Relaxed structures: CdZn2O3

In CdZn2O3, every Cd atom was replaced by Mg, Cu, Ge or Hg. Each began in the structure of CdZn2O3, and the atoms and the lattice relaxed within its symmetry.

CuZn2O3 (P3m1), relaxed in PBE (VASP):
{"group": "P3m1", "cell": {"a": 3.252, "c": 7.974}, "sites": [["Cu", "1a", 0, 0, 0.6615], ["O", "1a", 0, 0, 0.9182], ["O", "1b", "1/3", "2/3", 0.2516], ["O", "1c", "2/3", "1/3", 0.5873], ["Zn", "1b", "1/3", "2/3", 0.9972], ["Zn", "1c", "2/3", "1/3", 0.3342]]}

GeZn2O3 (P3m1), unstable to distortion according to a learned potential, relaxed in PBE (VASP):
{"group": "P3m1", "cell": {"a": 3.297, "c": 8.76}, "sites": [["Ge", "1a", 0, 0, 0.6672], ["O", "1a", 0, 0, 0.952], ["O", "1b", "1/3", "2/3", 0.2518], ["O", "1c", "2/3", "1/3", 0.5523], ["Zn", "1b", "1/3", "2/3", 0.0136], ["Zn", "1c", "2/3", "1/3", 0.3131]]}

GeZn2O3 (P3m1), held on the lattice of CdZn2O3, relaxed in PBE (VASP):
{"group": "P3m1", "cell": {"a": 3.368, "c": 8.444}, "sites": [["Ge", "1a", 0, 0, 0.6676], ["O", "1a", 0, 0, 0.9508], ["O", "1b", "1/3", "2/3", 0.2528], ["O", "1c", "2/3", "1/3", 0.5554], ["Zn", "1b", "1/3", "2/3", 0.0108], ["Zn", "1c", "2/3", "1/3", 0.3125]]}
